Crystal record: CuGaC2O6 (R-3)

This crystal was derived from CuAlC2O6 (R-3; itself made from FeCO3 by substitution) by replacing Al by Ga.

Method
Structure relaxed by PBEsol in a DFT program. Also run on that structure: r2SCAN. Relaxed separately: the machine-learned potential MACE-MPA-0.

Computing times, on virtual CPUs of a shared Intel Xeon (Granite Rapids) server
Method | k-points | One run
PBEsol | 6×6×6 | 36 s on 1 CPU
r2SCAN | 6×6×6 | 3.5 min on 1 CPU
MACE-MPA-0 | n/a | under 1 s on 1 CPU
One run is the wall time to compute the 10-atom cell from scratch, at fixed geometry with those k-points, plus any analysis of its bands, orbitals and charges, which differs between methods.

A machine-learned potential finds that this structure, once disturbed, distorts and gains at least 9 meV per atom. The formation energy's elemental references include diamond-cubic C.

Structure
The crystal is trigonal, R-3 (No. 148, hexagonal axes), with a = 4.623 Å, c = 15.149 Å. Its sites are C 6c (0, 0, 0.2590); O 18f (0.3784, 0.0638, 0.0760); Ga 3a (0, 0, 0); Cu 3b (0, 0, 1/2). Ga has 6 O at 1.99 Å; Cu has 6 O at 2.22 Å; C has 3 O at 1.29 Å.

Properties
Property | Method and value
Band gap (eV) | PBEsol gives 0.66, r2SCAN gives 0.92
Formation energy (eV/atom) | PBEsol gives −1.316, MACE-MPA-0 gives −1.389
Volume per atom (Å³) | PBEsol gives 9.35, MACE-MPA-0 gives 10.08
Bulk modulus (GPa) | PBEsol gives 108
Harmonic-mean electron mass (m_e) | PBEsol gives 0.832
Shear modulus (GPa) | PBEsol gives 26
Highest TO phonon at Γ (cm⁻¹) | PBEsol gives 1384, MACE-MPA-0 gives 1330

In PBEsol the gap is indirect; the valence edge is mainly Cu d; the conduction edge is mainly C p, Ga s and O p.

Stability
At 0 K, PBEsol finds no imaginary vibration at the zone centre, though MACE-MPA-0 finds it unstable against strain.